Relaxed structures: In4N3P

One point defect at a time was put into In4N3P: N vacancy (site 2 of 3); P vacancy; In vacancy (site 4 of 4). The perfect cell has 32 atoms. Its lattice was held, and the atoms relaxed.

A neutral N vacancy (site 2 of 3) in In4N3P (P3m1), 32-atom cell, relaxed in r2SCAN:
{"group": "P3m1", "cell": {"a": 7.355, "c": 12.156}, "sites": [["In", "1a", 0, 0, 0.2808], ["In", "1a", 0, 0, 0.753], ["In", "1b", "1/3", "2/3", 0.5117], ["In", "1b", "1/3", "2/3", 0.9721], ["In", "3d", 0.0008, 0.5004, 0.7404], ["In", "3d", 0.3313, 0.1657, 0.5129], ["In", "3d", 0.3351, 0.1675, 0.9682], ["In", "3d", 0.5007, 0.0014, 0.2827], ["N", "1a", 0, 0, 0.4582], ["N", "1b", "1/3", "2/3", 0.6902], ["N", "3d", 0.001, 0.5005, 0.9196], ["N", "3d", 0.3303, 0.1651, 0.6919], ["N", "3d", 0.5003, 0.0005, 0.4608], ["P", "1b", "1/3", "2/3", 0.1839], ["P", "3d", 0.3342, 0.1671, 0.1803]]}

A neutral N vacancy (site 2 of 3) in In4N3P (P3m1), 32-atom cell, relaxed in PBEsol:
{"group": "P3m1", "cell": {"a": 7.319, "c": 12.149}, "sites": [["In", "1a", 0, 0, 0.2811], ["In", "1a", 0, 0, 0.7535], ["In", "1b", "1/3", "2/3", 0.5119], ["In", "1b", "1/3", "2/3", 0.9722], ["In", "3d", 0.0009, 0.5005, 0.7409], ["In", "3d", 0.3313, 0.1656, 0.5131], ["In", "3d", 0.3329, 0.1665, 0.9675], ["In", "3d", 0.5009, 0.0018, 0.2833], ["N", "1a", 0, 0, 0.458], ["N", "1b", "1/3", "2/3", 0.6899], ["N", "3d", 0.0013, 0.5006, 0.9198], ["N", "3d", 0.3303, 0.1651, 0.6919], ["N", "3d", 0.5003, 0.0006, 0.4608], ["P", "1b", "1/3", "2/3", 0.1837], ["P", "3d", 0.3345, 0.1673, 0.1793]]}

A neutral P vacancy in In4N3P (P3m1), 32-atom cell, relaxed in r2SCAN:
{"group": "P3m1", "cell": {"a": 7.355, "c": 12.156}, "sites": [["In", "1a", 0, 0, 0.52], ["In", "1a", 0, 0, 0.9433], ["In", "1c", "2/3", "1/3", 0.2771], ["In", "1c", "2/3", "1/3", 0.7412], ["In", "3d", 0.1435, 0.287, 0.2808], ["In", "3d", 0.1707, 0.3413, 0.7398], ["In", "3d", 0.5001, 0.0002, 0.5078], ["In", "3d", 0.5016, 0.0031, 0.9774], ["N", "1a", 0, 0, 0.7012], ["N", "1c", "2/3", "1/3", 0.4569], ["N", "1c", "2/3", "1/3", 0.9209], ["N", "3d", 0.1644, 0.3287, 0.461], ["N", "3d", 0.1686, 0.3372, 0.9219], ["N", "3d", 0.5005, 0.0009, 0.6883], ["P", "3d", 0.0112, 0.5056, 0.1889]]}

A neutral P vacancy in In4N3P (P3m1), 32-atom cell, relaxed in PBEsol:
{"group": "P3m1", "cell": {"a": 7.319, "c": 12.149}, "sites": [["In", "1a", 0, 0, 0.5202], ["In", "1a", 0, 0, 0.9442], ["In", "1c", "2/3", "1/3", 0.2763], ["In", "1c", "2/3", "1/3", 0.7415], ["In", "3d", 0.1428, 0.2855, 0.2812], ["In", "3d", 0.1706, 0.3412, 0.7401], ["In", "3d", 0.5002, 0.0005, 0.5076], ["In", "3d", 0.5016, 0.0032, 0.9778], ["N", "1a", 0, 0, 0.7009], ["N", "1c", "2/3", "1/3", 0.456], ["N", "1c", "2/3", "1/3", 0.921], ["N", "3d", 0.1644, 0.3287, 0.4608], ["N", "3d", 0.1687, 0.3375, 0.922], ["N", "3d", 0.5005, 0.001, 0.6879], ["P", "3d", 0.0131, 0.5066, 0.1885]]}

A neutral In vacancy (site 4 of 4) in In4N3P (P3m1), 32-atom cell, relaxed in r2SCAN:
{"group": "P3m1", "cell": {"a": 7.355, "c": 12.156}, "sites": [["In", "1a", 0, 0, 0.9333], ["In", "1c", "2/3", "1/3", 0.2844], ["In", "1c", "2/3", "1/3", 0.7403], ["In", "3d", 0.0004, 0.5002, 0.5121], ["In", "3d", 0.0022, 0.5011, 0.9671], ["In", "3d", 0.161, 0.322, 0.2927], ["In", "3d", 0.1674, 0.3348, 0.7352], ["N", "1a", 0, 0, 0.7417], ["N", "1c", "2/3", "1/3", 0.4593], ["N", "1c", "2/3", "1/3", 0.9202], ["N", "3d", 0.1722, 0.3443, 0.9188], ["N", "3d", 0.1784, 0.3569, 0.4603], ["N", "3d", 0.5011, 0.0022, 0.6901], ["P", "1a", 0, 0, 0.1727], ["P", "3d", 0.0056, 0.5028, 0.1822]]}

A neutral In vacancy (site 4 of 4) in In4N3P (P3m1), 32-atom cell, relaxed in PBEsol:
{"group": "P3m1", "cell": {"a": 7.319, "c": 12.149}, "sites": [["In", "1a", 0, 0, 0.9334], ["In", "1c", "2/3", "1/3", 0.284], ["In", "1c", "2/3", "1/3", 0.7405], ["In", "3d", 0.0004, 0.5002, 0.5117], ["In", "3d", 0.002, 0.501, 0.9678], ["In", "3d", 0.1601, 0.3202, 0.2933], ["In", "3d", 0.1677, 0.3355, 0.7354], ["N", "1a", 0, 0, 0.7423], ["N", "1c", "2/3", "1/3", 0.4588], ["N", "1c", "2/3", "1/3", 0.9204], ["N", "3d", 0.1723, 0.3446, 0.9188], ["N", "3d", 0.1771, 0.3542, 0.4608], ["N", "3d", 0.5012, 0.0023, 0.6895], ["P", "1a", 0, 0, 0.1709], ["P", "3d", 0.0076, 0.5038, 0.1818]]}
